Relaxed structures: Zn4Al

The outermost plane of Zn on both faces of a (10-11) film of Zn4Al was replaced by Li, Ag or Cd. The film has 20 atoms in its cell. They relaxed, at the in-plane lattice that an earlier step gave it.

A (10-11) film of Zn4Al, about 10 Å thick ({733} on the underlying cubic axes), relaxed in PBEsol:
20
Lattice="2.7795 0 0 -1.3897 10.9439 0 0 0 22.1287" pbc="T T F"
Zn 1.39 9.107 6.445
Al 1.39 0.186 7.433
Zn 1.39 6.762 7.384
Zn 0 4.65 7.609
Zn 0 2.222 8.491
Zn 0 8.628 8.77
Zn 1.39 4.094 9.852
Zn 0 6.303 9.922
Al 1.39 10.698 9.88
Zn 1.39 1.781 10.989
Zn 1.39 8.281 11.14
Zn 0 3.759 12.207
Al 0 10.308 12.249
Zn 1.39 5.968 12.277
Zn 0 1.434 13.359
Zn 0 7.839 13.638
Zn 0 5.412 14.519
Zn 1.39 3.3 14.745
Al 1.39 9.875 14.696
Zn 1.39 0.954 15.684

A (10-11) film of Zn4Al, about 10 Å thick ({733} on the underlying cubic axes), relaxed in r2SCAN:
20
Lattice="2.7795 0 0 -1.3897 10.9439 0 0 0 22.1287" pbc="T T F"
Zn 1.39 9.139 6.399
Zn 1.39 6.783 7.337
Al 1.39 0.19 7.442
Zn 0 4.676 7.598
Zn 0 2.22 8.489
Zn 0 8.637 8.739
Zn 1.39 4.098 9.832
Zn 0 6.312 9.926
Al 1.39 10.696 9.881
Zn 1.39 1.775 10.998
Zn 1.39 8.286 11.131
Zn 0 3.749 12.203
Al 0 10.31 12.248
Zn 1.39 5.963 12.297
Zn 0 1.425 13.39
Zn 0 7.842 13.64
Zn 0 5.386 14.531
Al 1.39 9.872 14.686
Zn 1.39 3.278 14.792
Zn 1.39 0.922 15.73

A (10-11) film of Zn4Al, about 10 Å thick ({733} on the underlying cubic axes), with Li for the outermost Zn, relaxed in PBEsol:
20
Lattice="2.7795 0 0 -1.3897 10.9439 0 0 0 22.2385" pbc="T T F"
Li 1.39 9.131 6.31
Al 1.39 0.239 7.428
Zn 1.39 6.767 7.591
Zn 0 4.64 7.697
Zn 0 2.189 8.626
Zn 0 8.741 8.621
Zn 1.39 4.062 9.931
Al 1.39 10.723 9.912
Zn 0 6.329 9.986
Zn 1.39 8.323 11.065
Zn 1.39 1.738 11.174
Zn 0 3.732 12.253
Zn 1.39 6 12.307
Al 0 10.282 12.327
Zn 0 1.321 13.617
Zn 0 7.872 13.612
Zn 0 5.421 14.541
Zn 1.39 3.295 14.648
Al 1.39 9.822 14.81
Li 1.39 0.93 15.928

A (10-11) film of Zn4Al, about 10 Å thick ({733} on the underlying cubic axes), with Li for the outermost Zn, relaxed in r2SCAN:
20
Lattice="2.7795 0 0 -1.3897 10.9439 0 0 0 22.2385" pbc="T T F"
Li 1.39 9.196 6.257
Al 1.39 0.275 7.43
Zn 1.39 6.809 7.507
Zn 0 4.688 7.711
Zn 0 8.771 8.578
Zn 0 2.206 8.657
Zn 1.39 4.092 9.948
Al 1.39 10.73 9.911
Zn 0 6.37 9.954
Zn 1.39 8.335 11.052
Zn 1.39 1.727 11.187
Zn 0 3.691 12.285
Zn 1.39 5.97 12.29
Al 0 10.276 12.327
Zn 0 7.855 13.582
Zn 0 1.291 13.66
Zn 0 5.374 14.527
Zn 1.39 3.252 14.732
Al 1.39 9.786 14.808
Li 1.39 0.865 15.982

A (10-11) film of Zn4Al, about 10 Å thick ({733} on the underlying cubic axes), with Ag for the outermost Zn, relaxed in PBEsol:
20
Lattice="2.7795 0 0 -1.3897 10.9439 0 0 0 22.2385" pbc="T T F"
Ag 1.39 9.207 6.44
Al 1.39 0.26 7.444
Zn 1.39 6.758 7.4
Zn 0 4.661 7.721
Zn 0 2.223 8.608
Zn 0 8.678 8.762
Zn 0 6.351 9.937
Al 1.39 10.715 9.913
Zn 1.39 4.104 9.959
Zn 1.39 1.758 11.096
Zn 1.39 8.304 11.142
Zn 0 3.711 12.301
Zn 1.39 5.958 12.279
Al 0 10.291 12.326
Zn 0 1.384 13.476
Zn 0 7.839 13.631
Zn 0 5.4 14.517
Zn 1.39 3.304 14.839
Al 1.39 9.802 14.794
Ag 1.39 0.855 15.798

A (10-11) film of Zn4Al, about 10 Å thick ({733} on the underlying cubic axes), with Ag for the outermost Zn, relaxed in r2SCAN:
20
Lattice="2.7795 0 0 -1.3897 10.9439 0 0 0 22.2385" pbc="T T F"
Ag 1.39 9.23 6.379
Zn 1.39 6.778 7.363
Al 1.39 0.263 7.458
Zn 0 4.685 7.712
Zn 0 2.223 8.613
Zn 0 8.69 8.74
Zn 1.39 4.112 9.946
Zn 0 6.362 9.937
Al 1.39 10.714 9.915
Zn 1.39 1.753 11.102
Zn 1.39 8.308 11.137
Zn 0 3.699 12.301
Zn 1.39 5.95 12.292
Al 0 10.292 12.324
Zn 0 1.371 13.498
Zn 0 7.838 13.625
Zn 0 5.377 14.527
Al 1.39 9.798 14.78
Zn 1.39 3.284 14.875
Ag 1.39 0.832 15.859

A (10-11) film of Zn4Al, about 10 Å thick ({733} on the underlying cubic axes), with Cd for the outermost Zn, relaxed in PBEsol:
20
Lattice="2.7795 0 0 -1.3897 10.9439 0 0 0 22.2385" pbc="T T F"
Cd 1.39 9.084 5.954
Al 1.39 0.189 7.494
Zn 1.39 6.771 7.521
Zn 0 4.648 7.668
Zn 0 2.206 8.595
Zn 0 8.678 8.72
Zn 1.39 4.091 9.907
Al 1.39 10.69 9.933
Zn 0 6.327 9.99
Zn 1.39 1.761 11.095
Zn 1.39 8.301 11.143
Zn 0 3.734 12.249
Zn 1.39 5.97 12.332
Al 0 10.315 12.306
Zn 0 1.384 13.518
Zn 0 7.856 13.644
Zn 0 5.413 14.57
Zn 1.39 3.29 14.718
Al 1.39 9.873 14.744
Cd 1.39 0.977 16.284

A (10-11) film of Zn4Al, about 10 Å thick ({733} on the underlying cubic axes), with Cd for the outermost Zn, relaxed in r2SCAN:
20
Lattice="2.7795 0 0 -1.3897 10.9439 0 0 0 22.2385" pbc="T T F"
Cd 1.39 9.124 5.875
Al 1.39 0.193 7.501
Zn 1.39 6.8 7.491
Zn 0 4.683 7.658
Zn 0 2.198 8.598
Zn 0 8.689 8.703
Zn 1.39 4.093 9.88
Al 1.39 10.689 9.934
Zn 0 6.334 10.001
Zn 1.39 1.754 11.102
Zn 1.39 8.308 11.136
Zn 0 3.727 12.237
Al 0 10.316 12.304
Zn 1.39 5.968 12.359
Zn 0 1.373 13.535
Zn 0 7.864 13.64
Zn 0 5.379 14.58
Zn 1.39 3.261 14.747
Al 1.39 9.869 14.738
Cd 1.39 0.938 16.364
